Crystal record: RbTlTe (R3m)

RbTlTe was modelled from RbTlS (R3m) by replacing S by Te.

The geometry is from r2SCAN (VASP, 450 eV cutoff) under symmetry constraints. Single-point runs followed with the hybrid HSE06 (VASP).

Computing times, on virtual CPUs of a shared Intel Xeon server
Method | k-points | One run
r2SCAN (VASP) | 7×7×7 | 1.7 min on 1 CPU
revTPSS (VASP) | 7×7×7 | 2.2 min on 1 CPU
MGGAC (VASP) | 7×7×7 | 1.8 min on 1 CPU
PBE0 (VASP) | 4×4×4 | 4.4 min on 1 CPU
HSE06 (VASP) | 4×4×4 | 4.6 min on 1 CPU
One run is the wall time to compute the 3-atom cell from scratch, at fixed geometry with those k-points, plus any analysis of its bands, orbitals and charges, which differs between methods.

Spin-orbit coupling is left out of the gap, though the crystal holds Te and Tl. A mobility here is the drift mobility that phonons alone allow, with no impurities, defects or alloy disorder; a Hall mobility can be 0.6 to 2 times that. It is from the Boltzmann equation at the r2SCAN geometry, with bands fitted to a separate HSE06 run and spin–orbit coupling added. The phonons and couplings are PBEsol's, as the program for them takes no meta-GGA. The phonons are adjusted to match the speeds of sound and zone-centre vibrations of r2SCAN (VASP), and PBEsol's permittivity is lowered by a rule tuned to measured ones. In tests with r2SCAN the mobility was 0.7 to 1.2 times the highest measured one for the purest crystals (Si, Ge, GaAs and InP). Across 33 crystals this ratio was typically 1.3, as it was with PBEsol, and between 0.8 and 5 in four cases out of five. A change of under about 10% can be numerical. For electrons, two kinds of valley lie so close in energy that HSE06's usual error could change the mobility greatly.

The crystal is trigonal (R3m). Its primitive cell in fractional coordinates:
a, b, c = 4.973, 4.973, 6.795 Å; α, β, γ = 111.46°, 111.46°, 60°
Te 0.7744 0.7744 0.3232
Rb 0.9901 0.9901 0.9704
Tl 0.5191 0.5191 0.5572

Property | r2SCAN | HSE06
Band gap (eV) | 1.67 | 1.93
Formation energy (eV/atom) | −0.772 | n/a
Volume per atom (Å³) | 43.96 | n/a
Electron mobility at 300 K (mean over directions), in cm²/(V s) | 40.3 | n/a

In r2SCAN the gap is indirect; the valence edge is mainly Te p. PBE0 typically makes a semiconductor's gap 0.5 eV too wide. The hybrid PBE0 in the program VASP disagrees on the band gap, giving 2.56 eV.

At 0 K, r2SCAN finds no imaginary vibration at the zone centre.